Relaxed structures: PtNiSi

In PtNiSi, every Pt atom was replaced by Ru, Pd or Ir. Each began in the structure of PtNiSi, and the atoms and the lattice relaxed within its symmetry.

PtNiSi (P4/nmm), relaxed in rMS-RPBEl (VASP):
{"group": "P4/nmm", "origin": 2, "cell": {"a": 3.539, "c": 6.028}, "sites": [["Ni", "2a", 0.25, 0.75, 0], ["Pt", "2c", 0.25, 0.25, 0.6376], ["Si", "2c", 0.25, 0.25, 0.2456]]}

RuNiSi (P4/nmm), spin-polarized, unstable to distortion according to a learned potential, relaxed in PBEsol (VASP):
{"group": "P4/nmm", "origin": 2, "cell": {"a": 3.464, "c": 6.003}, "sites": [["Ni", "2a", 0.25, 0.75, 0], ["Ru", "2c", 0.25, 0.25, 0.6489], ["Si", "2c", 0.25, 0.25, 0.2564]]}

RuNiSi (P4/nmm), spin-polarized, unstable to distortion according to a learned potential, relaxed in rMS-RPBEl (VASP):
{"group": "P4/nmm", "origin": 2, "cell": {"a": 3.477, "c": 6.053}, "sites": [["Ni", "2a", 0.25, 0.75, 0], ["Ru", "2c", 0.25, 0.25, 0.6491], ["Si", "2c", 0.25, 0.25, 0.2556]]}

PdNiSi (P4/nmm), relaxed in rMS-RPBEl (VASP):
{"group": "P4/nmm", "origin": 2, "cell": {"a": 3.519, "c": 6.071}, "sites": [["Ni", "2a", 0.25, 0.75, 0], ["Pd", "2c", 0.25, 0.25, 0.6352], ["Si", "2c", 0.25, 0.25, 0.2431]]}

IrNiSi (P4/nmm), relaxed in PBEsol (VASP):
{"group": "P4/nmm", "origin": 2, "cell": {"a": 3.5, "c": 5.975}, "sites": [["Ir", "2c", 0.25, 0.25, 0.6466], ["Ni", "2a", 0.25, 0.75, 0], ["Si", "2c", 0.25, 0.25, 0.254]]}

IrNiSi (P4/nmm), relaxed in rMS-RPBEl (VASP):
{"group": "P4/nmm", "origin": 2, "cell": {"a": 3.5, "c": 5.992}, "sites": [["Ir", "2c", 0.25, 0.25, 0.6469], ["Ni", "2a", 0.25, 0.75, 0], ["Si", "2c", 0.25, 0.25, 0.255]]}

RuNiSi (P4/nmm), held on the lattice of PtNiSi, spin-polarized, relaxed in r2SCAN (VASP):
{"group": "P4/nmm", "origin": 2, "cell": {"a": 3.554, "c": 6.008}, "sites": [["Ni", "2a", 0.25, 0.75, 0], ["Ru", "2c", 0.25, 0.25, 0.6485], ["Si", "2c", 0.25, 0.25, 0.2535]]}

RuNiSi (P4/nmm), held on the lattice of PtNiSi, spin-polarized, relaxed in PBEsol (VASP):
{"group": "P4/nmm", "origin": 2, "cell": {"a": 3.538, "c": 6.008}, "sites": [["Ni", "2a", 0.25, 0.75, 0], ["Ru", "2c", 0.25, 0.25, 0.65], ["Si", "2c", 0.25, 0.25, 0.2562]]}

RuNiSi (P4/nmm), held on the lattice of PtNiSi, spin-polarized, relaxed in rMS-RPBEl (VASP):
{"group": "P4/nmm", "origin": 2, "cell": {"a": 3.539, "c": 6.028}, "sites": [["Ni", "2a", 0.25, 0.75, 0], ["Ru", "2c", 0.25, 0.25, 0.6502], ["Si", "2c", 0.25, 0.25, 0.2553]]}
